Computed properties of Cs2RbIn9 (I-4m2)

Cs2RbIn9 was modelled from CsIn3 (I-4m2) by replacing 33.3% of the Cs by Rb in an ordered pattern.

How was it computed?
PBEsol: plane-wave DFT (VASP), gave the structure
PET-MAD-S 1.6: machine-learned potential, relaxed for itself
r2SCAN: meta-GGA DFT (VASP), relaxed for itself
MVS: meta-GGA DFT (VASP), at the PBEsol geometry

Computing times, on virtual CPUs of a shared Intel Xeon server
Method | k-points | One run
PBEsol (VASP) | 4×4×4 | 2.9 min on 2 CPUs
r2SCAN (VASP) | 4×4×4 | 3 min on 6 CPUs
MVS (VASP) | 4×4×4 | 17 min on 2 CPUs
HSE06 (VASP) | 4×4×4 | 10 min on 16 CPUs
PET-MAD-S 1.6 | n/a | under 1 s on 1 CPU
One run is the wall time to compute the 12-atom cell from scratch, at fixed geometry with those k-points, plus any analysis of its bands, orbitals and charges, which differs between methods. HSE06 (VASP) takes its exact exchange from every second k-point along each axis.

MVS is the meta-GGA “made very simple”, a forerunner of SCAN.

What does the calculation predict?
Band gap (eV): PBEsol gives 0.03, r2SCAN gives 0.15, MVS gives 0.42
Formation energy (eV/atom): PBEsol gives −0.156, PET-MAD-S 1.6 gives −0.273, r2SCAN gives −0.277
Volume per atom (Å³): PBEsol gives 34.57, PET-MAD-S 1.6 gives 34.92, r2SCAN gives 35.61
Bulk modulus (GPa): PET-MAD-S 1.6 gives 25

What is known of its stability?
At 0 K, PET-MAD-S 1.6 finds no imaginary vibration in a supercell of 48 atoms.

Where are the atoms?
The crystal is tetragonal (I-4m2). Its primitive cell in fractional coordinates:
a, b, c = 7.072, 7.072, 9.685 Å; α, β, γ = 111.41°, 68.59°, 90°
In 0.5 0.5 0
In 0.4254 0.781 0.5619
In 0.781 0.4254 0.4381
In 0.0127 0.781 0.5619
In 0.781 0.0127 0.4381
In 0.6943 0.6083 0.2166
In 0.6083 0.6943 0.7834
In 0.0892 0.6083 0.2166
In 0.6083 0.0892 0.7834
Rb 0 0 0
Cs 0.1271 0.3729 0.7459
Cs 0.3729 0.1271 0.2541